Relaxed structures: Sm3AlC

One point defect at a time was put into Sm3AlC: C vacancy; Al vacancy. The perfect cell has 40 atoms. Its lattice was held, and the atoms relaxed.

A neutral C vacancy in Sm3AlC (Pm-3m), 40-atom cell, spin-polarized, relaxed in PBEsol:
{"group": "Pm-3m", "cell": {"a": 9.879}, "sites": [["Al", "8g", 0.2479, 0.2479, 0.2479], ["C", "1b", 0.5, 0.5, 0.5], ["C", "3c", 0, 0.5, 0.5], ["C", "3d", 0, 0, 0.5], ["Sm", "6e", 0, 0, 0.2565], ["Sm", "6f", 0.2499, 0.5, 0.5], ["Sm", "12h", 0, 0.2509, 0.5]]}

A neutral Al vacancy in Sm3AlC (Pm-3m), 40-atom cell, spin-polarized, relaxed in PBEsol:
{"group": "Pm-3m", "cell": {"a": 9.879}, "sites": [["Al", "1b", 0.5, 0.5, 0.5], ["Al", "3c", 0, 0.5, 0.5], ["Al", "3d", 0, 0, 0.5], ["C", "8g", 0.2464, 0.2464, 0.2464], ["Sm", "12i", 0, 0.2576, 0.2576], ["Sm", "12j", 0.2525, 0.2525, 0.5]]}

A neutral Al vacancy in Sm3AlC (Pm-3m), 40-atom cell, spin-polarized, relaxed in r2SCAN:
{"group": "Pm-3m", "cell": {"a": 10.102}, "sites": [["Al", "1b", 0.5, 0.5, 0.5], ["Al", "3c", 0, 0.5, 0.5], ["Al", "3d", 0, 0, 0.5], ["C", "8g", 0.2469, 0.2469, 0.2469], ["Sm", "12i", 0, 0.2576, 0.2576], ["Sm", "12j", 0.2517, 0.2517, 0.5]]}
